Relaxed structures: Pb

The outermost plane of Pb on both faces of a (0001) film of Pb was replaced by Ge, Cd or Sn. The film has 4 atoms in its cell. They relaxed, at the in-plane lattice that an earlier step gave it.

A (0001) film of Pb, about 12 Å thick, relaxed in PBEsol (Quantum ESPRESSO):
4
Lattice="3.4388 0 0 -1.7194 2.9781 0 0 0 21.7558" pbc="T T F"
Pb 0 1.985 6.607
Pb 1.719 0.993 9.348
Pb 0 1.985 12.408
Pb 1.719 0.993 15.149

A (0001) film of Pb, about 12 Å thick, relaxed in PBE (GPAW):
4
Lattice="3.4388 0 0 -1.7194 2.9781 0 0 0 21.7558" pbc="T T F"
Pb 0 1.985 6.464
Pb 1.719 0.993 9.276
Pb 0 1.985 12.479
Pb 1.719 0.993 15.292

A (0001) film of Pb, about 12 Å thick, with Ge for the outermost Pb, relaxed in PBEsol (Quantum ESPRESSO):
4
Lattice="3.4388 0 0 -1.7194 2.9781 0 0 0 21.5473" pbc="T T F"
Ge 0 1.985 6.902
Pb 1.719 0.993 9.214
Pb 0 1.985 12.333
Ge 1.719 0.993 14.645

A (0001) film of Pb, about 12 Å thick, with Ge for the outermost Pb, relaxed in PBE (GPAW):
4
Lattice="3.4388 0 0 -1.7194 2.9781 0 0 0 21.5473" pbc="T T F"
Ge 0 1.985 6.606
Pb 1.719 0.993 9.004
Pb 0 1.985 12.543
Ge 1.719 0.993 14.941

A (0001) film of Pb, about 12 Å thick, with Cd for the outermost Pb, relaxed in PBEsol (Quantum ESPRESSO):
4
Lattice="3.4388 0 0 -1.7194 2.9781 0 0 0 21.5473" pbc="T T F"
Cd 0 1.985 6.693
Pb 1.719 0.993 9.381
Pb 0 1.985 12.166
Cd 1.719 0.993 14.855

A (0001) film of Pb, about 12 Å thick, with Cd for the outermost Pb, relaxed in PBE (GPAW):
4
Lattice="3.4388 0 0 -1.7194 2.9781 0 0 0 21.5473" pbc="T T F"
Cd 0 1.985 6.477
Pb 1.719 0.993 9.334
Pb 0 1.985 12.213
Cd 1.719 0.993 15.07

A (0001) film of Pb, about 12 Å thick, with Sn for the outermost Pb, relaxed in PBEsol (Quantum ESPRESSO):
4
Lattice="3.4388 0 0 -1.7194 2.9781 0 0 0 21.5473" pbc="T T F"
Sn 0 1.985 6.552
Pb 1.719 0.993 9.216
Pb 0 1.985 12.332
Sn 1.719 0.993 14.995

A (0001) film of Pb, about 12 Å thick, with Sn for the outermost Pb, relaxed in PBE (GPAW):
4
Lattice="3.4388 0 0 -1.7194 2.9781 0 0 0 21.5473" pbc="T T F"
Sn 0 1.985 6.414
Pb 1.719 0.993 9.133
Pb 0 1.985 12.414
Sn 1.719 0.993 15.133
